Tetragonal Ba6SiN2S from first principles

This crystal was derived from Sr6CN2Te (P4/mmm; itself made from Sr3NSb by substitution) by replacing Te by S, then replacing C by Si, then replacing Sr by Ba.

We optimised the atoms and lattice with plane-wave PBEsol in our DFT code, keeping the symmetry. For comparison we relaxed it with the machine-learned potential MACE-MPA-0 and r2SCAN (our DFT code).

Computing times, on virtual CPUs of a shared Intel Xeon (Granite Rapids) server
Method | k-points | One run
PBEsol (our DFT code) | 6×6×3 | 27 s on 1 CPU
r2SCAN (our DFT code) | 6×6×3 | 56 s on 1 CPU
MACE-MPA-0 | n/a | under 1 s on 1 CPU
One run is the wall time to compute the 10-atom cell from scratch, at fixed geometry with those k-points, plus any analysis of its bands, orbitals and charges, which differs between methods.

A machine-learned potential finds that this structure, once disturbed, distorts and gains at least 84 meV per atom. The formation energy's elemental references include the S8 molecule.

The crystal is tetragonal (P4/mmm). Its primitive cell in POSCAR format:
Ba6SiN2S
1.0
5.2848 0 0
0 5.2848 0
0 0 10.8833
Si N Ba S
1 2 6 1
Direct
0 0 0
0.5 0.5 0.2622
0.5 0.5 0.7378
0.5 0.5 0
0.5 0 0.235
0 0.5 0.235
0.5 0.5 0.5
0.5 0 0.765
0 0.5 0.765
0 0 0.5

Band gap (eV): PBEsol gives 0.00, r2SCAN gives 0.11
Formation energy (eV/atom): PBEsol gives −0.681, MACE-MPA-0 gives −0.556, r2SCAN gives −0.802
Volume per atom (Å³): PBEsol gives 30.40, MACE-MPA-0 gives 32.48, r2SCAN gives 31.70
Highest TO phonon at Γ (cm⁻¹): PBEsol gives 374, MACE-MPA-0 gives 351

It has no band gap in PBEsol. In VASP, PBEsol gives a formation energy of −0.608 eV/atom.

At 0 K, PBEsol finds it unstable, with imaginary vibration at the zone centre (down to 170i cm⁻¹).